Crystal record: NbRuSi (P-6m2)

This crystal was built from NbRuGe (P-6m2) by replacing Ge by Si.

Our DFT code relaxed the cell in r2SCAN, with our DFT code's soft PAW datasets, plane waves to 500 eV, Gaussian smearing of 0.1 eV. That geometry also served for RPA@r2SCAN (VASP). A copy was also relaxed with the hybrid HSE06 (our DFT code) and PBEsol (our DFT code).

Computing times, on virtual CPUs of a shared AMD EPYC server
Method | k-points | One run
r2SCAN (our DFT code) | 10×10×13 | 29 s on 1 CPU
r2SCAN (VASP) | 10×10×13 | not given
PBEsol (our DFT code) | 10×10×13 | 17 s on 1 CPU
rMS-RPBEl (VASP) | 10×10×13 | not given
SCAN (VASP) | 10×10×13 | not given
HSE06 (our DFT code) | 8×8×11 | 37 s on 2 CPUs
RPA@r2SCAN (VASP) | n/a | not given
One run is the wall time to compute the 3-atom cell from scratch, at fixed geometry with those k-points, plus any analysis of its bands, orbitals and charges, which differs between methods. The RPA's time for a cell covers about twenty starts of its program, on the primitive cell and several k-meshes, which count as one run.

The RPA's numerical error is about 5 meV per atom in a crystal with a clear gap and 15 in one without, or at times three times that, so it doesn't resolve smaller differences. HSE06 tends to make a metal's bands too wide and its moments too large, so a GGA is often nearer to measurement. The density of states is a broadened average over interpolated bands, and can be 20% or more from the value at the Fermi level itself.

data_NbRuSi
_symmetry_space_group_name_H-M 'P-6m2'
_symmetry_Int_Tables_number 187
_cell_length_a 4.192
_cell_length_b 4.192
_cell_length_c 2.912
_cell_angle_alpha 90
_cell_angle_beta 90
_cell_angle_gamma 120
loop_
_atom_site_label
_atom_site_fract_x
_atom_site_fract_y
_atom_site_fract_z
Si1 0.6667 0.3333 0.5
Nb1 0 0 0
Ru1 0.3333 0.6667 0.5

Property | Method and value
Formation energy (eV/atom) | r2SCAN gives −0.573, HSE06 gives −0.681, PBEsol gives −0.592, RPA@r2SCAN gives −0.520
Volume per atom (Å³) | r2SCAN gives 14.77, HSE06 gives 14.57, PBEsol gives 14.55
Bulk modulus (GPa) | HSE06 gives 249, PBEsol gives 240
Density of states at E_F (states/eV per atom) | r2SCAN gives 0.49, HSE06 gives 0.37, PBEsol gives 0.52
Shear modulus (GPa) | HSE06 gives 101, PBEsol gives 94
Debye temperature from elasticity (K) | HSE06 gives 472, PBEsol gives 457
Highest phonon at Γ (cm⁻¹) | r2SCAN gives 365, HSE06 gives 368, PBEsol gives 372

It has no band gap in r2SCAN, and the states at the Fermi level are mainly Nb d and Ru d. It has none in HSE06 either.

At 0 K, r2SCAN finds no imaginary vibration at the zone centre.